Crystal record: Ca3Sc2HfAs6 (C2/m)

The starting structure is a calculated one from the Alexandria database (agm004647891).

Method
Our DFT code relaxed the cell in r2SCAN, with our DFT code's soft PAW datasets, plane waves to 500 eV, Gaussian smearing of 0.1 eV. That geometry also served for optPBE-vdW (VASP). A copy was also relaxed with PBEsol (our DFT code) and the machine-learned potential MACE-MPA-0.

Computing times, on virtual CPUs of a shared AMD EPYC server
Method | k-points | One run
r2SCAN (our DFT code) | 6×6×5 | 3 min on 1 CPU
r2SCAN (VASP) | 6×6×5 | not given
PBEsol (our DFT code) | 6×6×5 | 1.7 min on 1 CPU
optPBE-vdW (VASP) | 6×6×5 | not given
r2SCAN+SOC (our DFT code) | 6×6×5 | 1.8 min on 4 CPUs
HSE06 (our DFT code) | 3×3×3 | 68 s on 2 CPUs
HISS (our DFT code) | 3×3×3 | 75 s on 2 CPUs
MACE-MPA-0 | n/a | under 1 s on 1 CPU
One run is the wall time to compute the 12-atom cell from scratch, at fixed geometry with those k-points, plus any analysis of its bands, orbitals and charges, which differs between methods.

optPBE-vdW is a nonlocal van der Waals functional whose exchange was fitted to molecular dimers. The density of states is a broadened average over interpolated bands, and can be 20% or more from the value at the Fermi level itself.

Properties
Property | r2SCAN | PBEsol | MACE-MPA-0 | optPBE-vdW
Formation energy (eV/atom) | −1.362 | −1.166 | −1.145 | n/a
Volume per atom (Å³) | 23.14 | 22.37 | 23.27 | n/a
Bulk modulus (GPa) | n/a | 70 | 65 | n/a
Density of states within 0.4 eV of E_F (states/eV per atom) | 0.42 | 0.44 | n/a | 0.46
Shear modulus (GPa) | n/a | 33 | 30 | n/a
Debye temperature from elasticity (K) | n/a | 299 | 286 | n/a
Highest phonon at Γ (cm⁻¹) | n/a | 243 | 216 | n/a

It has no band gap in r2SCAN, and the states at the Fermi level are mainly As p.

Stability
At 0 K, PBEsol finds no imaginary vibration at the zone centre.

Structure
data_Ca3Sc2HfAs6
_symmetry_space_group_name_H-M 'C2/m'
_symmetry_Int_Tables_number 12
_cell_length_a 6.88
_cell_length_b 11.92
_cell_length_c 7.151
_cell_angle_alpha 90
_cell_angle_beta 108.72
_cell_angle_gamma 90
loop_
_atom_site_label
_atom_site_fract_x
_atom_site_fract_y
_atom_site_fract_z
Ca1 0 0 0
Ca2 0 0.3321 0
Sc1 0 0.1665 0.5
As1 0.245 0 0.7226
As2 0.2612 0.1647 0.2776
Hf1 0 0.5 0.5